Crystal record: AgLiIn2Te4 (P1)

This crystal was derived from AgCuIn2Te4 (I-4) by replacing Cu by Li, then rearranging the Ag and In atoms into a pattern of space group P1.

PBEsol: plane-wave DFT (GPAW), gave the structure
HSE06: hybrid DFT (VASP), at the PBEsol geometry
PET-OMat-S+D3(BJ): machine-learned potential, relaxed for itself

Computing times, on virtual CPUs of a shared Intel Xeon server
Method | k-points | One run
PBEsol (GPAW) | 4×4×3 | 3.1 min on 8 CPUs
r2SCAN (VASP) | 4×4×3 | not given
TASK (VASP) | 4×4×3 | not given
revM06 (VASP) | 2×2×2 | not given
HSE06 (VASP) | 2×2×2 | not given
PET-OMat-S+D3(BJ) | n/a | under 1 s on 1 CPU
One run is the wall time to compute the 16-atom cell from scratch, at fixed geometry with those k-points, plus any analysis of its bands, orbitals and charges, which differs between methods.

Spin-orbit coupling is left out of the properties listed below, though the crystal holds Te.

The crystal is triclinic (P1). Its primitive cell in fractional coordinates:
a, b, c = 7.802, 7.829, 9.053 Å; α, β, γ = 89.78°, 90°, 70.5°
Li 0.4976 0.9943 0.7545
Li 0.0073 0.5005 0.2509
Ag 0.015 0.988 0.994
Ag 0.0083 0.4909 0.7519
In 0.4866 0.5116 0.5052
In 0.4698 0.5006 0.9925
In 0.0283 0.0005 0.5062
In 0.4921 0.0135 0.2449
Te 0.6383 0.1208 0.9959
Te 0.1095 0.6234 0.4994
Te 0.633 0.622 0.7532
Te 0.1162 0.1351 0.2412
Te 0.6321 0.1231 0.5048
Te 0.1009 0.6241 0.0033
Te 0.1361 0.1254 0.7562
Te 0.6289 0.6262 0.2458

Property | Method and value
Band gap (eV) | HSE06 gives 0.59
Formation energy (eV/atom) | PBEsol gives −0.367, PET-OMat-S+D3(BJ) gives −0.365
Volume per atom (Å³) | PBEsol gives 32.57, PET-OMat-S+D3(BJ) gives 32.62
Bulk modulus (GPa) | PET-OMat-S+D3(BJ) gives 31

r2SCAN in the program VASP disagrees on the band gap, giving 0.19 eV.

At 0 K, PET-OMat-S+D3(BJ) finds no imaginary vibration in a supercell of 64 atoms. In PBEsol another ordering, of space group C2, lies 32 meV/atom lower.